Relaxed structures: YNi4Zn8

One point defect at a time was put into YNi4Zn8: Zn-on-Ni antisite; C interstitial; N interstitial. The perfect cell has 26 atoms. Its lattice was held, and the atoms relaxed.

YNi4Zn8 (C2/m), relaxed in r2SCAN:
{"group": "C2/m", "cell": {"a": 9.82, "b": 8.463, "c": 4.981, "beta": 120.48}, "sites": [["Ni", "4e", 0.25, 0.25, 0], ["Ni", "4f", 0.25, 0.25, 0.5], ["Y", "2a", 0, 0, 0], ["Zn", "4g", 0, 0.3437, 0], ["Zn", "4h", 0, 0.2244, 0.5], ["Zn", "4i", 0.1565, 0.5, 0.6568], ["Zn", "4i", 0.2244, 0, 0.7248]]}

YNi4Zn8 (C2/m), relaxed in PBEsol:
{"group": "C2/m", "cell": {"a": 9.774, "b": 8.422, "c": 4.959, "beta": 120.49}, "sites": [["Ni", "4e", 0.25, 0.25, 0], ["Ni", "4f", 0.25, 0.25, 0.5], ["Y", "2a", 0, 0, 0], ["Zn", "4g", 0, 0.3435, 0], ["Zn", "4h", 0, 0.2235, 0.5], ["Zn", "4i", 0.1567, 0.5, 0.6564], ["Zn", "4i", 0.2234, 0, 0.7231]]}

A neutral Zn-on-Ni antisite in YNi4Zn8 (C2/m), 26-atom cell, relaxed in r2SCAN:
26
Lattice="-4.2316 4.2316 -2.4907 -4.2316 -4.2316 -2.4907 -4.2316 -4.2316 7.472" pbc="T T T"
Zn -8.473 -1.875 -2.484
Zn -6.592 -0.038 -2.459
Zn -4.172 1.295 -2.426
Ni -6.353 -2.118 -1.226
Zn -2.116 -2.116 -1.245
Ni -2.116 2.116 -1.245
Zn -6.129 -4.238 0.009
Zn -8.467 -2.905 0.003
Zn -4.27 -2.337 0.027
Zn -5.554 0.006 -0.015
Y 0 0 0
Zn -2.93 0.064 0.052
Ni -6.347 -2.116 1.245
Ni -2.113 -2.104 1.218
Ni -10.582 -2.128 1.273
Zn -9.765 -4.296 2.439
Zn -7.141 -4.237 2.506
Y -4.232 -4.232 2.491
Zn -8.425 -1.895 2.463
Zn -4.228 -1.327 2.488
Zn -6.566 0.006 2.482
Ni -6.342 -2.114 3.717
Ni -2.116 -2.116 3.736
Zn -8.523 -5.527 4.916
Zn -6.103 -4.194 4.95
Zn -4.222 -2.357 4.974

A neutral Zn-on-Ni antisite in YNi4Zn8 (C2/m), 26-atom cell, relaxed in PBEsol:
26
Lattice="-4.2112 4.2112 -2.4797 -4.2112 -4.2112 -2.4797 -4.2112 -4.2112 7.4392" pbc="T T T"
Zn -8.432 -1.861 -2.474
Zn -6.568 -0.035 -2.449
Zn -4.153 1.292 -2.422
Ni -6.324 -2.108 -1.222
Zn -2.106 -2.106 -1.24
Ni -2.106 2.106 -1.24
Zn -6.094 -4.217 0.008
Zn -8.427 -2.889 0.004
Zn -4.248 -2.335 0.025
Zn -5.53 0.005 -0.015
Y 0 0 0
Zn -2.914 0.061 0.046
Ni -6.317 -2.106 1.24
Ni -2.102 -2.094 1.213
Ni -10.532 -2.117 1.267
Zn -9.72 -4.272 2.433
Zn -7.104 -4.216 2.495
Y -4.211 -4.211 2.48
Zn -8.386 -1.876 2.454
Zn -4.207 -1.322 2.476
Zn -6.539 0.006 2.471
Ni -6.31 -2.103 3.702
Ni -2.106 -2.106 3.72
Zn -8.481 -5.503 4.902
Zn -6.065 -4.176 4.929
Zn -4.201 -2.35 4.953

A neutral C interstitial in YNi4Zn8 (C2/m), 26-atom cell, relaxed in r2SCAN:
27
Lattice="-4.2316 4.2316 -2.4907 -4.2316 -4.2316 -2.4907 -4.2316 -4.2316 7.472" pbc="T T T"
Zn -8.457 -1.916 -2.492
Zn -4.307 -1.384 -2.505
Zn -6.577 0.01 -2.501
Y -4.345 4.048 -2.389
Ni -6.347 -2.104 -1.263
Ni -2.152 2.094 -1.255
Zn -5.545 0.017 -0.052
Zn -2.943 0.001 -0.057
Zn -6.114 -4.19 -0.01
Zn -8.366 -2.831 -0.023
Zn -4.213 -2.307 -0.031
Ni -2.116 -2.087 1.187
Ni -6.28 -2.02 1.236
Ni -6.322 2.132 1.169
C -11.3 -2.897 1.989
Zn -7.143 -4.116 2.39
Y -4.173 -4.096 2.425
Zn -8.364 -1.797 2.483
Zn -4.209 -1.22 2.526
Zn -6.506 0.084 2.543
Zn -9.757 -4.321 2.551
Ni -6.076 -6.017 3.516
Ni -10.584 -2.14 3.582
Ni -6.292 -2.107 3.727
Zn -8.45 -3.019 4.889
Zn -6.048 -4.157 4.988
Zn -4.165 -2.324 5.004

A neutral C interstitial in YNi4Zn8 (C2/m), 26-atom cell, relaxed in PBEsol:
27
Lattice="-4.2112 4.2112 -2.4797 -4.2112 -4.2112 -2.4797 -4.2112 -4.2112 7.4392" pbc="T T T"
Zn -8.417 -1.898 -2.48
Zn -4.279 -1.378 -2.496
Zn -6.551 0.011 -2.492
Y -4.328 4.026 -2.377
Ni -6.315 -2.092 -1.258
Ni -2.141 2.089 -1.25
Zn -2.931 0.002 -0.053
Zn -6.077 -4.17 -0.008
Zn -8.326 -2.819 -0.027
Zn -4.191 -2.306 -0.035
Zn -5.523 0.018 -0.047
Ni -2.102 -2.076 1.178
Ni -6.25 -2.01 1.23
Ni -6.297 2.122 1.159
C -11.255 -2.89 1.971
Zn -7.109 -4.096 2.383
Y -4.157 -4.077 2.419
Zn -9.712 -4.293 2.531
Zn -8.323 -1.783 2.478
Zn -4.189 -1.219 2.504
Zn -6.484 0.086 2.538
Ni -6.038 -5.984 3.498
Ni -10.533 -2.133 3.564
Ni -6.255 -2.098 3.711
Zn -8.407 -3.003 4.872
Zn -6.013 -4.139 4.973
Zn -4.141 -2.319 4.991

A neutral N interstitial in YNi4Zn8 (C2/m), 26-atom cell, relaxed in r2SCAN:
{"group": "C2/m", "cell": {"a": 9.82, "b": 8.463, "c": 9.82, "beta": 119.04}, "sites": [["N", "2d", 0, 0.5, 0.5], ["Ni", "4e", 0.25, 0.25, 0], ["Ni", "4f", 0.25, 0.25, 0.5], ["Ni", "8j", 0.0016, 0.2426, 0.2484], ["Y", "4i", 0.2304, 0.5, 0.7331], ["Zn", "4g", 0, 0.2194, 0], ["Zn", "4h", 0, 0.2561, 0.5], ["Zn", "4i", 0.0791, 0.5, 0.9247], ["Zn", "4i", 0.0799, 0, 0.417], ["Zn", "4i", 0.1147, 0, 0.8928], ["Zn", "4i", 0.1187, 0.5, 0.3761], ["Zn", "8j", 0.2449, 0.3413, 0.2429]]}

A neutral N interstitial in YNi4Zn8 (C2/m), 26-atom cell, relaxed in PBEsol:
{"group": "C2/m", "cell": {"a": 9.774, "b": 8.422, "c": 9.774, "beta": 119.02}, "sites": [["N", "2d", 0, 0.5, 0.5], ["Ni", "4e", 0.25, 0.25, 0], ["Ni", "4f", 0.25, 0.25, 0.5], ["Ni", "8j", 0.0019, 0.2435, 0.2485], ["Y", "4i", 0.2306, 0.5, 0.7327], ["Zn", "4g", 0, 0.2189, 0], ["Zn", "4h", 0, 0.2563, 0.5], ["Zn", "4i", 0.0796, 0.5, 0.9244], ["Zn", "4i", 0.0796, 0, 0.4172], ["Zn", "4i", 0.1137, 0, 0.8931], ["Zn", "4i", 0.119, 0.5, 0.3761], ["Zn", "8j", 0.2463, 0.3412, 0.2437]]}
